Trigonal Li4S3O from first principles

This crystal was modelled from LiO (P63/mmc) by replacing 75% of the O by S in an ordered pattern.

PBEsol: plane-wave DFT (VASP), gave the structure
MACE-MPA-0: machine-learned potential, relaxed for itself

Computing times, on virtual CPUs of a shared server
Method | k-points | One run
PBEsol (VASP) | 13×13×5 | 2.1 min on 1 CPU
MACE-MPA-0 | n/a | under 1 s on 1 CPU
One run is the wall time to compute the 8-atom cell from scratch, at fixed geometry with those k-points, plus any analysis of its bands, orbitals and charges, which differs between methods.

A machine-learned potential finds that this structure, once disturbed, distorts and gains at least 53 meV per atom. The formation energy's elemental references include the S8 molecule.

Method | Band gap (eV) | Formation energy (eV/atom) | Volume per atom (Å³)
PBEsol | 0.46 | −1.057 | 13.94
MACE-MPA-0 | n/a | −1.060 | 14.52

In PBEsol the gap is nearly direct; the valence edge is mainly S p and O p.

At 0 K, PBEsol finds it unstable, with imaginary vibration at the zone centre (down to 171i cm⁻¹).

data_Li4S3O
_symmetry_space_group_name_H-M 'P3m1'
_symmetry_Int_Tables_number 156
_cell_length_a 3.805
_cell_length_b 3.805
_cell_length_c 8.899
_cell_angle_alpha 90
_cell_angle_beta 90
_cell_angle_gamma 120
loop_
_atom_site_label
_atom_site_fract_x
_atom_site_fract_y
_atom_site_fract_z
Li1 0 0 0.9886
Li2 0 0 0.5127
Li3 0.3333 0.6667 0.2459
Li4 0.6667 0.3333 0.7707
S1 0.3333 0.6667 0.6506
S2 0.6667 0.3333 0.1215
S3 0.6667 0.3333 0.3636
O1 0.3333 0.6667 0.8465